Crystal record: CdSrSc4O8 (P-31m)

This crystal was modelled from BaSrAl4O8 (P-31m) by replacing Al by Sc, then replacing Ba by Cd.

Method
Structure relaxed by HSE06 in the program VASP. Relaxed separately: r2SCAN (VASP) and the machine-learned potential MACE-MPA-0.

Computing times, on virtual CPUs of a shared Intel Xeon server
Method | k-points | One run
HSE06 (VASP) | 3×3×2 | 10 min on 16 CPUs
r2SCAN (VASP) | 5×5×3 | 3.3 min on 2 CPUs
SCAN+rVV10 (VASP) | 5×5×3 | 3 min on 4 CPUs
DSH (VASP) | 3×3×2 | 6.8 min on 16 CPUs
MACE-MPA-0 | n/a | under 1 s on 1 CPU
One run is the wall time to compute the 14-atom cell from scratch, at fixed geometry with those k-points, plus any analysis of its bands, orbitals and charges, which differs between methods. One run of DSH (VASP) leaves out the run for its permittivity. Semilocal runs correct the energies, forces and stresses of HSE06 (VASP) for a coarse k-mesh, and a single run's time leaves them out.

A machine-learned potential finds that this structure, once disturbed, distorts and gains at least 119 meV per atom. The HSE06 k-mesh is coarse, which can put its gap about 0.05 eV off.

Structure
The crystal is trigonal (P-31m). Its primitive cell in extended XYZ format, in Å:
14
Lattice="5.7479 0 0 -2.8739 4.9778 0 0 0 8.0167" pbc="T T T"
O 0 3.319 0
O 2.874 1.659 0
O 1.87 0 2.349
O 3.878 0 5.668
O -0.935 1.62 2.349
O -1.939 3.358 5.668
O 1.939 3.358 2.349
O 0.935 1.62 5.668
Sc 0 3.319 1.897
Sc 2.874 1.659 6.12
Sc 0 3.319 6.12
Sc 2.874 1.659 1.897
Sr 0 0 4.008
Cd 0 0 0

Sr has 6 O at 2.50 Å; Sc has 4 O at 1.90 to 1.99 Å.

Properties
Property | HSE06 | r2SCAN | MACE-MPA-0
Band gap (eV) | 2.01 | 1.16 | n/a
Formation energy (eV/atom) | −2.865 | −2.973 | −2.917
Volume per atom (Å³) | 16.38 | 16.39 | 17.30
Harmonic-mean electron mass (m_e) | n/a | 0.548 | n/a
Highest TO phonon at Γ (cm⁻¹) | n/a | n/a | 691

In HSE06 the gap is nearly direct; the conduction edge is mainly Cd s and O p. The hybrid DSH in the program VASP disagrees on the band gap, giving 2.90 eV.

Stability
At 0 K, PBEsol in the program VASP finds it unstable, with imaginary vibration at the zone centre (down to 153i cm⁻¹).